Ti4CdSb (P-6m2)

This crystal was modelled from Ti2Sn (P63/mmc) by making a 1 + 1 superlattice of Sn and Sb (0001) planes, then replacing Sn by Cd.

How was it computed?
The geometry is from r2SCAN (VASP, 450 eV cutoff) under symmetry constraints. Single-point runs followed with RPA@r2SCAN (VASP). Values from PBEsol (GPAW) and the machine-learned potential SevenNet-l3i5 follow a separate relaxation.

Computing times, on virtual CPUs of a shared AMD EPYC server
Method | k-points | One run
r2SCAN (VASP) | 9×9×7 | not given
r2SCAN (GPAW) | 9×9×7 | 4.1 min on 2 CPUs
PBEsol (GPAW) | 9×9×7 | 1.9 min on 2 CPUs
MS2 (VASP) | 9×9×7 | not given
mBEEF (VASP) | 9×9×7 | not given
RPA@r2SCAN (VASP) | n/a | not given
SevenNet-l3i5 | n/a | under 1 s on 1 CPU
PBEsol+DMFT (w2dynamics) | 12×12×10 | not given
One run is the wall time to compute the 6-atom cell from scratch, at fixed geometry with those k-points, plus any analysis of its bands, orbitals and charges, which differs between methods. The RPA's time for a cell covers about twenty starts of its program, on the primitive cell and several k-meshes, which count as one run. DMFT's k-points and times are for primitive cells, which can have fewer atoms, and one run covers its bands and all the iterations of its loop.

The RPA's numerical error is about 5 meV per atom in a crystal with a clear gap and 15 in one without, or at times three times that, so it doesn't resolve smaller differences. The density of states is a broadened average over interpolated bands, and can be 20% or more from the value at the Fermi level itself.

Where are the atoms?
The crystal is hexagonal, P-6m2 (No. 187), with a = 4.714 Å, c = 5.607 Å. Its sites are Ti 2g (0, 0, 0.257), 1e (2/3, 1/3, 0), 1d (1/3, 2/3, 1/2); Sb 1f (2/3, 1/3, 1/2); Cd 1c (1/3, 2/3, 0).

What does the calculation predict?
Method | Formation energy (eV/atom) | Volume per atom (Å³) | Bulk modulus (GPa) | Density of states at E_F (states/eV per atom)
r2SCAN | −0.238 | 17.99 | n/a | 0.96
PBEsol | −0.256 | 17.40 | n/a | 1.00
RPA@r2SCAN | −0.233 | n/a | n/a | n/a
SevenNet-l3i5 | −0.270 | 17.90 | 121 | n/a

It has no band gap in r2SCAN, and the states at the Fermi level are mainly Ti d. Dynamical mean-field theory (PBEsol+DMFT in w2dynamics; U = 3.7 eV and J = 0.57 eV on Ti d; a static U of 2 eV on Sb p) describes the paramagnet at 600 K. Such results depend on U and J, and some true Mott insulators stay metals. The paramagnet is a Fermi liquid. It has a mass enhancement of 1.3 and no large unscreened d moment.

What is known of its stability?
At 0 K, SevenNet-l3i5 finds no imaginary vibration in a supercell of 48 atoms.